Relaxed structures: Ga2AlNAs2

Hydrostatic pressure was applied to Ga2AlNAs2. The atoms and the lattice relaxed at each pressure.

Ga2AlNAs2 (I-4m2), relaxed in SOGGA11 (VASP):
{"group": "I-4m2", "cell": {"a": 3.756, "c": 15.621}, "sites": [["Al", "2a", 0, 0, 0], ["As", "4f", 0, 0.5, 0.5956], ["Ga", "4e", 0, 0, 0.3073], ["N", "2c", 0, 0.5, 0.25]]}

Ga2AlNAs2 (I-4m2), relaxed in HSE06 (VASP):
{"group": "I-4m2", "cell": {"a": 3.744, "c": 15.772}, "sites": [["Al", "2a", 0, 0, 0], ["As", "4f", 0, 0.5, 0.5946], ["Ga", "4e", 0, 0, 0.3105], ["N", "2c", 0, 0.5, 0.25]]}

Ga2AlNAs2 (I-4m2), at 2.5 GPa, relaxed in r2SCAN (VASP):
{"group": "I-4m2", "cell": {"a": 3.719, "c": 15.61}, "sites": [["Al", "2a", 0, 0, 0], ["As", "4f", 0, 0.5, 0.5947], ["Ga", "4e", 0, 0, 0.3104], ["N", "2c", 0, 0.5, 0.25]]}

Ga2AlNAs2 (I-4m2), at 2.5 GPa, relaxed in PBEsol (VASP):
{"group": "I-4m2", "cell": {"a": 3.711, "c": 15.623}, "sites": [["Al", "2a", 0, 0, 0], ["As", "4f", 0, 0.5, 0.5953], ["Ga", "4e", 0, 0, 0.3096], ["N", "2c", 0, 0.5, 0.25]]}

Ga2AlNAs2 (I-4m2), at 2.5 GPa, relaxed in SOGGA11 (VASP):
{"group": "I-4m2", "cell": {"a": 3.729, "c": 15.457}, "sites": [["Al", "2a", 0, 0, 0], ["As", "4f", 0, 0.5, 0.5958], ["Ga", "4e", 0, 0, 0.3069], ["N", "2c", 0, 0.5, 0.25]]}

Ga2AlNAs2 (I-4m2), at 2.5 GPa, relaxed in HSE06 (VASP):
{"group": "I-4m2", "cell": {"a": 3.714, "c": 15.632}, "sites": [["Al", "2a", 0, 0, 0], ["As", "4f", 0, 0.5, 0.5948], ["Ga", "4e", 0, 0, 0.3101], ["N", "2c", 0, 0.5, 0.25]]}

Ga2AlNAs2 (I-4m2), at 5 GPa, relaxed in r2SCAN (VASP):
{"group": "I-4m2", "cell": {"a": 3.692, "c": 15.486}, "sites": [["Al", "2a", 0, 0, 0], ["As", "4f", 0, 0.5, 0.5949], ["Ga", "4e", 0, 0, 0.3101], ["N", "2c", 0, 0.5, 0.25]]}

Ga2AlNAs2 (I-4m2), at 5 GPa, relaxed in PBEsol (VASP):
{"group": "I-4m2", "cell": {"a": 3.684, "c": 15.487}, "sites": [["Al", "2a", 0, 0, 0], ["As", "4f", 0, 0.5, 0.5954], ["Ga", "4e", 0, 0, 0.3093], ["N", "2c", 0, 0.5, 0.25]]}

Ga2AlNAs2 (I-4m2), at 5 GPa, relaxed in SOGGA11 (VASP):
{"group": "I-4m2", "cell": {"a": 3.704, "c": 15.322}, "sites": [["Al", "2a", 0, 0, 0], ["As", "4f", 0, 0.5, 0.5959], ["Ga", "4e", 0, 0, 0.3066], ["N", "2c", 0, 0.5, 0.25]]}

Ga2AlNAs2 (I-4m2), at 5 GPa, relaxed in HSE06 (VASP):
{"group": "I-4m2", "cell": {"a": 3.687, "c": 15.507}, "sites": [["Al", "2a", 0, 0, 0], ["As", "4f", 0, 0.5, 0.5949], ["Ga", "4e", 0, 0, 0.3098], ["N", "2c", 0, 0.5, 0.25]]}

Ga2AlNAs2 (I-4m2), at 10 GPa, relaxed in r2SCAN (VASP):
{"group": "I-4m2", "cell": {"a": 3.647, "c": 15.266}, "sites": [["Al", "2a", 0, 0, 0], ["As", "4f", 0, 0.5, 0.595], ["Ga", "4e", 0, 0, 0.3095], ["N", "2c", 0, 0.5, 0.25]]}

Ga2AlNAs2 (I-4m2), at 10 GPa, relaxed in PBEsol (VASP):
{"group": "I-4m2", "cell": {"a": 3.638, "c": 15.244}, "sites": [["Al", "2a", 0, 0, 0], ["As", "4f", 0, 0.5, 0.5957], ["Ga", "4e", 0, 0, 0.3087], ["N", "2c", 0, 0.5, 0.25]]}

Ga2AlNAs2 (I-4m2), at 10 GPa, relaxed in SOGGA11 (VASP):
{"group": "I-4m2", "cell": {"a": 3.666, "c": 15.054}, "sites": [["Al", "2a", 0, 0, 0], ["As", "4f", 0, 0.5, 0.5961], ["Ga", "4e", 0, 0, 0.3059], ["N", "2c", 0, 0.5, 0.25]]}

Ga2AlNAs2 (I-4m2), at 10 GPa, relaxed in HSE06 (VASP):
{"group": "I-4m2", "cell": {"a": 3.642, "c": 15.283}, "sites": [["Al", "2a", 0, 0, 0], ["As", "4f", 0, 0.5, 0.5951], ["Ga", "4e", 0, 0, 0.3092], ["N", "2c", 0, 0.5, 0.25]]}
